Crystal record: HfTi2VSi8 (Pm)

HfTi2VSi8 was modelled from HfTi2NbSi8 (Pm; itself made from TiSi2 by substitution) by replacing Nb by V.

How was it computed?
Structure relaxed by r2SCAN in the program VASP. Relaxed separately: PBEsol (GPAW) and the machine-learned potential PET-OMAD-S.

Computing times, on virtual CPUs of a shared AMD EPYC server
Method | k-points | One run
r2SCAN (VASP) | 5×9×5 | not given
PBEsol (GPAW) | 5×9×5 | 2.3 min on 6 CPUs
SCAN (VASP) | 5×9×5 | not given
PET-OMAD-S | n/a | under 1 s on 1 CPU
One run is the wall time to compute the 12-atom cell from scratch, at fixed geometry with those k-points, plus any analysis of its bands, orbitals and charges, which differs between methods.

The density of states is a broadened average over interpolated bands, and can be 20% or more from the value at the Fermi level itself.

Where are the atoms?
data_HfTi2VSi8
_symmetry_space_group_name_H-M 'Pm'
_symmetry_Int_Tables_number 6
_cell_length_a 7.052
_cell_length_b 3.573
_cell_length_c 7.076
_cell_angle_alpha 90
_cell_angle_beta 104.42
_cell_angle_gamma 90
loop_
_atom_site_label
_atom_site_fract_x
_atom_site_fract_y
_atom_site_fract_z
Si1 0.7592 0.5 0.1114
Si2 0.7145 0 0.88
Si3 0.6246 0.5 0.4965
Si4 0.8727 0 0.5071
Si5 0.2961 0.5 0.1112
Si6 0.2261 0 0.8805
Si7 0.1258 0.5 0.5064
Si8 0.3799 0 0.5019
Ti1 0.9471 0.5 0.7937
Ti2 0.4477 0.5 0.7873
V1 0.5559 0 0.22
Hf1 0.0505 0 0.204

What does the calculation predict?
Formation energy (eV/atom): r2SCAN gives −0.457, PBEsol gives −0.572, PET-OMAD-S gives −0.589
Volume per atom (Å³): r2SCAN gives 14.39, PBEsol gives 14.21, PET-OMAD-S gives 14.14
Bulk modulus (GPa): PET-OMAD-S gives 137
Density of states within 0.4 eV of E_F (states/eV per atom): r2SCAN gives 0.37, PBEsol gives 0.41

It has no band gap in r2SCAN, and the states at the Fermi level are mainly V d and Ti d.

What is known of its stability?
At 0 K, PET-OMAD-S finds no imaginary vibration in a supercell of 48 atoms.